Relaxed structures: Pt4Cu2Al9

In Pt4Cu2Al9, one Cu atom in 4 was replaced by Li, Mn or Ag. All runs used one cell of 30 atoms, in which the atoms and the lattice relaxed.

Pt4Cu2Al9 (P-1), relaxed in r2SCAN:
{"group": "P-1", "cell": {"a": 4.203, "b": 6.631, "c": 8.827, "alpha": 89.7, "beta": 89.96, "gamma": 71.55}, "sites": [["Al", "1d", 0.5, 0, 0], ["Al", "2i", 0.1625, 0.6748, 0.3307], ["Al", "2i", 0.1704, 0.6593, 0.6655], ["Al", "2i", 0.1728, 0.6541, 0.0064], ["Al", "2i", 0.4904, 0.0199, 0.6585], ["Cu", "2i", 0.3303, 0.3405, 0.4955], ["Pt", "2i", 0.001, 0.9978, 0.1707], ["Pt", "2i", 0.3342, 0.3314, 0.1735]]}

Pt4Cu2Al9 (P-1), relaxed in PBEsol:
{"group": "P-1", "cell": {"a": 4.195, "b": 6.623, "c": 8.814, "alpha": 89.72, "beta": 89.96, "gamma": 71.55}, "sites": [["Al", "1d", 0.5, 0, 0], ["Al", "2i", 0.1624, 0.6753, 0.3307], ["Al", "2i", 0.1705, 0.6592, 0.6649], ["Al", "2i", 0.1729, 0.6536, 0.0066], ["Al", "2i", 0.4902, 0.0204, 0.6579], ["Cu", "2i", 0.33, 0.3406, 0.4949], ["Pt", "2i", 0.0003, 0.9991, 0.1702], ["Pt", "2i", 0.3347, 0.3302, 0.1741]]}

Pt4Cu2Al9 (P-1), relaxed in r2SCAN+rVV10:
{"group": "P-1", "cell": {"a": 4.193, "b": 6.617, "c": 8.809, "alpha": 89.72, "beta": 89.96, "gamma": 71.55}, "sites": [["Al", "1d", 0.5, 0, 0], ["Al", "2i", 0.1624, 0.675, 0.3308], ["Al", "2i", 0.1704, 0.6592, 0.6653], ["Al", "2i", 0.1728, 0.654, 0.0065], ["Al", "2i", 0.4903, 0.0201, 0.6582], ["Cu", "2i", 0.3302, 0.3405, 0.4952], ["Pt", "2i", 0.0008, 0.9982, 0.1706], ["Pt", "2i", 0.3343, 0.3311, 0.1736]]}

Pt4Cu2Al9 (P-1), relaxed in HSE06:
{"group": "P-1", "cell": {"a": 4.214, "b": 6.631, "c": 8.843, "alpha": 89.52, "beta": 89.94, "gamma": 71.49}, "sites": [["Al", "1d", 0.5, 0, 0], ["Al", "2i", 0.1622, 0.6754, 0.3279], ["Al", "2i", 0.1703, 0.6594, 0.6678], ["Al", "2i", 0.1732, 0.653, 0.0063], ["Al", "2i", 0.4898, 0.0214, 0.6596], ["Cu", "2i", 0.3285, 0.3437, 0.4946], ["Pt", "2i", 0.0002, 0, 0.8307], ["Pt", "2i", 0.3352, 0.3294, 0.1742]]}

Li substituting for Cu in Pt4Cu2Al9 (P-1), 1 in 4, relaxed in r2SCAN:
30
Lattice="6.3085 2.1071 0.0375 -0.0004 8.4293 0.0049 -0.0073 -4.2095 8.8256" pbc="T T T"
Al 4.13 2.111 0.071
Al 4.129 6.314 0.082
Pt 2.098 2.107 1.536
Pt 6.295 2.112 1.527
Pt 2.088 6.322 1.543
Pt 6.299 6.315 1.538
Al 4.258 2.157 2.919
Al 4.259 6.28 2.925
Al 2.078 0 2.976
Al 2.138 4.217 2.971
Al 6.196 4.219 3.046
Al 6.196 8.422 3.063
Cu 2.17 2.088 4.383
Cu 2.187 6.347 4.389
Cu 4.17 4.215 4.473
Li 4.097 0.003 4.556
Al 0.154 -2.104 5.814
Al 0.121 2.116 5.809
Al 2.035 0.007 5.927
Al 4.121 2.134 5.935
Al 2.048 4.215 5.916
Al 4.12 6.304 5.94
Pt 0.008 0.009 7.319
Pt 4.22 0.007 7.29
Pt 0.012 4.215 7.315
Pt 4.215 4.217 7.332
Al 2.182 0.005 8.781
Al 0.001 2.112 8.824
Al 2.179 4.221 8.788
Al 6.3 0.005 8.857

Li substituting for Cu in Pt4Cu2Al9 (P-1), 1 in 4, relaxed in PBEsol:
30
Lattice="6.3002 2.1038 0.0367 0.0002 8.4148 0.0048 -0.0086 -4.2024 8.8101" pbc="T T T"
Al 4.121 2.107 0.073
Al 4.12 6.303 0.084
Pt 2.087 2.103 1.538
Pt 6.294 2.108 1.518
Pt -0.001 4.201 1.492
Pt 2.077 6.312 1.547
Al 4.255 2.152 2.916
Al 4.257 6.272 2.921
Al 2.074 0 2.978
Al 2.136 4.209 2.971
Al 6.184 4.212 3.044
Al 6.18 8.408 3.061
Cu 2.168 2.084 4.37
Cu 2.186 6.335 4.376
Li 4.092 0.004 4.546
Cu 4.162 4.209 4.471
Al 0.152 -2.101 5.797
Al 0.123 2.112 5.794
Al 2.03 0.006 5.917
Al 4.117 2.128 5.916
Al 2.042 4.208 5.906
Al 4.117 6.295 5.921
Pt -0.001 0.009 7.311
Pt 4.221 0.007 7.275
Pt 0.003 4.208 7.308
Pt 4.216 4.21 7.313
Al -0.008 -2.098 8.803
Al 2.182 0.006 8.764
Al 0 2.108 8.809
Al 2.179 4.214 8.77

Li substituting for Cu in Pt4Cu2Al9 (P-1), 1 in 4, relaxed in r2SCAN+rVV10:
30
Lattice="6.2947 2.1021 0.0359 -0.0002 8.4091 0.0046 -0.0095 -4.1998 8.8076" pbc="T T T"
Al 4.12 2.106 0.071
Al 4.119 6.299 0.081
Pt 2.091 2.102 1.533
Pt 6.284 2.107 1.521
Pt 2.081 6.307 1.54
Pt 6.287 6.3 1.531
Al 4.25 2.149 2.915
Al 4.251 6.267 2.92
Al 2.077 0 2.972
Al 2.133 4.206 2.966
Al 6.181 4.209 3.04
Al 6.179 8.402 3.056
Cu 2.163 2.084 4.371
Cu 2.179 6.33 4.378
Li 4.087 0.003 4.546
Cu 4.159 4.205 4.465
Al 0.151 -2.1 5.8
Al 0.12 2.111 5.795
Al 2.028 0.007 5.913
Al 4.111 2.128 5.918
Al 2.041 4.205 5.903
Al 4.11 6.289 5.922
Pt 0.004 0.009 7.305
Pt 4.211 0.006 7.275
Pt 0.008 4.205 7.302
Pt 4.206 4.207 7.315
Al 2.176 0.005 8.762
Al 6.284 0.005 8.837
Al -0.001 2.106 8.805
Al 2.173 4.211 8.768

Li substituting for Cu in Pt4Cu2Al9 (P-1), 1 in 4, relaxed in HSE06:
30
Lattice="6.3064 2.1131 0.0467 0.002 8.4463 0.0064 0.0037 -4.2165 8.8366" pbc="T T T"
Al 4.123 2.116 0.08
Al 4.123 6.327 0.09
Pt 0.004 0.005 1.481
Pt 2.088 2.11 1.549
Pt 0.007 4.218 1.49
Pt 2.078 6.338 1.556
Al 4.266 2.154 2.909
Al 4.267 6.306 2.915
Al 2.087 0 2.973
Al 2.142 4.226 2.957
Al 6.186 4.231 3.048
Al 6.189 8.44 3.069
Cu 2.193 2.096 4.385
Cu 2.211 6.358 4.393
Cu 4.155 4.226 4.493
Li 4.099 0.006 4.573
Al 0.161 -2.106 5.826
Al 0.137 2.121 5.826
Al 2.04 0.006 5.954
Al 4.129 2.136 5.965
Al 2.051 4.226 5.954
Al 4.128 6.323 5.97
Pt 0.005 0.01 7.34
Pt 4.239 0.009 7.302
Pt 0.008 4.225 7.338
Pt 4.236 4.228 7.341
Al 2.199 0.008 8.795
Al 0.014 2.118 8.836
Al 2.199 4.233 8.805
Al 6.31 0.008 8.877

Mn substituting for Cu in Pt4Cu2Al9 (P-1), 1 in 4, relaxed in r2SCAN:
30
Lattice="6.2809 2.0899 0.0299 -0.0059 8.3773 -0.0046 -0.0121 -4.1935 8.849" pbc="T T T"
Al 6.271 4.18 0.031
Al 6.237 8.374 0.04
Al 4.123 2.102 0.096
Al 4.094 6.277 0.084
Pt 0.016 0.008 1.528
Pt 2.073 2.106 1.53
Pt 6.258 6.266 1.521
Pt 2.033 6.271 1.55
Al 2.256 -0.001 2.928
Al 4.246 1.961 2.981
Al 2.152 4.187 2.964
Al 6.122 4.186 3.041
Al 4.237 6.399 2.977
Al 6.056 8.368 3.083
Cu 2.141 2.101 4.387
Cu 2.147 6.274 4.396
Mn 4.041 -0.008 4.519
Cu 4.102 4.179 4.496
Al -0.004 -2.113 5.746
Al 4.214 2.033 5.846
Al 0.11 2.1 5.817
Al 4.222 6.329 5.84
Al 2.065 -0.022 5.935
Al 2.014 4.219 5.927
Pt 0.031 0.008 7.333
Pt 4.171 4.174 7.289
Pt 4.194 -0.002 7.406
Pt 0.004 4.169 7.362
Al 2.166 -0.009 8.82
Al 2.164 4.183 8.792

Mn substituting for Cu in Pt4Cu2Al9 (P-1), 1 in 4, relaxed in PBEsol:
30
Lattice="6.2716 2.0866 0.0296 -0.0064 8.3658 -0.004 -0.0123 -4.1871 8.8349" pbc="T T T"
Al 6.265 4.174 0.029
Al 6.221 8.362 0.044
Al 4.114 2.099 0.097
Al 4.085 6.268 0.087
Pt 0.024 0.009 1.52
Pt 2.063 2.103 1.532
Pt 6.257 6.256 1.516
Pt 2.021 6.262 1.552
Al 2.246 -0.001 2.929
Al 4.242 1.959 2.973
Al 2.152 4.182 2.963
Al 6.108 4.178 3.04
Al 4.233 6.39 2.97
Al 6.049 8.358 3.082
Cu 2.141 2.095 4.376
Cu 2.146 6.268 4.386
Mn 4.034 -0.008 4.514
Cu 4.093 4.174 4.492
Al 0.002 -2.108 5.736
Al 4.203 2.033 5.834
Al 0.114 2.097 5.804
Al 4.215 6.318 5.829
Al 2.056 -0.024 5.925
Al 2.009 4.214 5.918
Pt 0.021 0.008 7.328
Pt 4.173 4.168 7.273
Pt 4.193 -0.001 7.387
Pt -0.004 4.164 7.356
Al 2.164 -0.007 8.803
Al 2.165 4.177 8.778

Mn substituting for Cu in Pt4Cu2Al9 (P-1), 1 in 4, relaxed in r2SCAN+rVV10:
30
Lattice="6.2672 2.0853 0.0284 -0.0058 8.3585 -0.0045 -0.0141 -4.184 8.8304" pbc="T T T"
Al 6.258 4.171 0.029
Al 6.222 8.355 0.039
Al 4.113 2.097 0.096
Al 4.084 6.263 0.084
Pt 0.018 0.008 1.523
Pt 2.067 2.101 1.527
Pt 2.026 6.257 1.547
Pt 6.247 6.252 1.515
Al 2.249 -0.001 2.923
Al 4.237 1.959 2.974
Al 2.146 4.178 2.96
Al 6.107 4.176 3.035
Al 4.229 6.382 2.97
Al 6.043 8.35 3.077
Cu 2.136 2.095 4.376
Cu 2.141 6.261 4.385
Mn 4.032 -0.008 4.508
Cu 4.092 4.17 4.486
Al -0.003 -2.108 5.734
Al 4.201 2.03 5.832
Al 0.11 2.095 5.803
Al 4.21 6.314 5.826
Al 2.057 -0.022 5.921
Al 2.007 4.209 5.913
Pt 0.026 0.007 7.32
Pt 0 4.16 7.348
Pt 4.163 4.165 7.273
Pt 4.185 -0.002 7.387
Al 2.16 -0.008 8.8
Al 2.159 4.174 8.773

Mn substituting for Cu in Pt4Cu2Al9 (P-1), 1 in 4, relaxed in HSE06:
30
Lattice="6.2861 2.0943 0.0335 -0.0044 8.3907 -0.0068 -0.007 -4.2025 8.8419" pbc="T T T"
Al 6.277 4.188 0.034
Al 6.236 8.388 0.043
Al 4.119 2.109 0.102
Al 4.093 6.288 0.087
Pt 0.031 0.007 1.527
Pt 2.062 2.109 1.534
Pt 6.277 6.28 1.51
Pt 2.024 6.28 1.558
Al 2.274 -0.001 2.923
Al 2.159 4.193 2.948
Al 4.253 1.938 2.968
Al 6.117 4.196 3.03
Al 4.249 6.429 2.963
Al 6.056 8.381 3.08
Cu 2.152 2.108 4.378
Cu 2.158 6.281 4.39
Mn 4.048 -0.012 4.512
Cu 4.097 4.185 4.505
Al 6.273 -0.028 5.775
Al 4.231 2.015 5.842
Al 0.119 2.104 5.821
Al 4.244 6.358 5.836
Al 2.083 -0.021 5.939
Al 2.008 4.232 5.943
Pt 0.027 0.008 7.329
Pt 4.186 4.177 7.268
Pt 4.216 -0.002 7.406
Pt -0.008 4.17 7.375
Al 2.178 -0.01 8.809
Al 2.179 4.185 8.785

Ag substituting for Cu in Pt4Cu2Al9 (P-1), 1 in 4, relaxed in r2SCAN:
30
Lattice="6.3159 2.1098 0.0364 -0.0013 8.4432 0.0031 -0.0083 -4.2184 8.8792" pbc="T T T"
Al 4.127 2.107 0.077
Al 4.137 6.333 0.082
Pt 2.089 2.114 1.546
Pt 6.294 2.117 1.526
Pt 2.101 6.328 1.54
Pt 6.311 6.323 1.542
Al 4.251 2.19 2.909
Al 4.259 6.253 2.911
Al 2.065 0.001 2.964
Al 2.13 4.221 2.992
Al 6.256 8.439 3.02
Al 6.207 4.221 3.074
Cu 2.146 2.116 4.417
Cu 2.167 6.332 4.418
Ag 4.192 0 4.466
Cu 4.161 4.221 4.5
Al 0.18 -2.108 5.893
Al 0.11 2.117 5.85
Al 2.024 0.017 5.988
Al 4.124 2.143 5.991
Al 2.046 4.212 5.954
Al 4.126 6.304 6
Pt -0.002 0.004 7.373
Pt 4.21 0.002 7.393
Pt 0.011 4.224 7.366
Pt 4.215 4.224 7.384
Al 2.176 0.001 8.845
Al 2.177 4.227 8.843
Al 6.305 0.003 8.914
Al -0.009 2.113 8.881

Ag substituting for Cu in Pt4Cu2Al9 (P-1), 1 in 4, relaxed in PBEsol:
30
Lattice="6.3074 2.1065 0.0351 -0.0004 8.4269 0.0033 -0.0106 -4.21 8.8642" pbc="T T T"
Al 4.118 2.102 0.079
Al 4.128 6.321 0.084
Pt 2.079 2.111 1.548
Pt 6.293 2.114 1.516
Pt 0.003 4.206 1.499
Pt 2.091 6.315 1.542
Al 4.249 2.186 2.906
Al 4.257 6.244 2.908
Al 2.064 0.001 2.963
Al 2.128 4.213 2.993
Al 6.243 8.424 3.019
Al 6.195 4.214 3.073
Cu 2.143 2.111 4.405
Cu 2.165 6.32 4.405
Ag 4.182 0.001 4.462
Cu 4.154 4.215 4.498
Al 0.112 2.113 5.836
Al 0.179 -2.104 5.876
Al 2.039 4.203 5.943
Al 2.017 0.017 5.978
Al 4.118 2.139 5.973
Al 4.12 6.294 5.982
Pt 4.211 0.003 7.375
Pt 6.295 2.111 7.401
Pt 0.002 4.216 7.359
Pt 4.215 4.217 7.366
Al 2.174 0.002 8.827
Al 2.175 4.219 8.825
Al 6.296 0.004 8.897
Al -0.009 2.109 8.865

Ag substituting for Cu in Pt4Cu2Al9 (P-1), 1 in 4, relaxed in r2SCAN+rVV10:
30
Lattice="6.3028 2.105 0.0349 -0.0009 8.4223 0.0031 -0.0105 -4.2079 8.8593" pbc="T T T"
Al 4.117 2.102 0.077
Al 4.127 6.318 0.083
Pt 2.083 2.109 1.542
Pt 6.283 2.112 1.52
Pt 2.095 6.312 1.537
Pt 6.3 6.308 1.536
Al 4.243 2.185 2.903
Al 4.252 6.239 2.905
Al 2.061 0.001 2.959
Al 2.126 4.211 2.988
Al 6.242 8.418 3.015
Al 6.193 4.211 3.068
Cu 2.141 2.11 4.405
Cu 2.162 6.316 4.405
Ag 4.181 0 4.457
Cu 4.151 4.212 4.492
Al 0.109 2.111 5.835
Al 0.178 -2.103 5.877
Al 2.039 4.202 5.94
Al 2.018 0.017 5.973
Al 4.114 2.138 5.974
Al 4.116 6.289 5.983
Pt -0.006 0.004 7.357
Pt 4.202 0.003 7.374
Pt 0.007 4.213 7.351
Pt 4.207 4.214 7.366
Al 2.17 0.002 8.823
Al 2.172 4.216 8.822
Al 6.29 0.003 8.892
Al -0.011 2.108 8.861

Ag substituting for Cu in Pt4Cu2Al9 (P-1), 1 in 4, relaxed in HSE06:
30
Lattice="6.3107 2.115 0.0476 -0.0009 8.4625 0.0035 0.007 -4.2276 8.8984" pbc="T T T"
Al 6.308 4.231 0.048
Al 4.118 2.11 0.085
Al 4.126 6.35 0.091
Pt 6.308 2.121 1.527
Pt 0.011 4.224 1.496
Pt 2.079 2.12 1.559
Pt 2.089 6.343 1.555
Al 2.081 0.002 2.949
Al 4.258 2.187 2.9
Al 4.265 6.277 2.904
Al 2.133 4.231 2.982
Al 6.239 8.459 3.027
Al 6.197 4.231 3.082
Cu 2.172 2.123 4.423
Cu 2.19 6.343 4.423
Ag 4.176 0.002 4.493
Cu 4.142 4.231 4.526
Al 0.191 -2.112 5.913
Al 0.131 2.121 5.874
Al 2.03 0.015 6.033
Al 4.134 2.145 6.031
Al 2.05 4.224 5.994
Al 4.136 6.323 6.038
Pt 4.232 0.002 7.413
Pt 0.011 4.235 7.396
Pt 4.238 4.235 7.398
Pt 6.307 2.119 7.451
Al 2.198 0.001 8.871
Al 0.007 2.119 8.898
Al 2.197 4.237 8.863
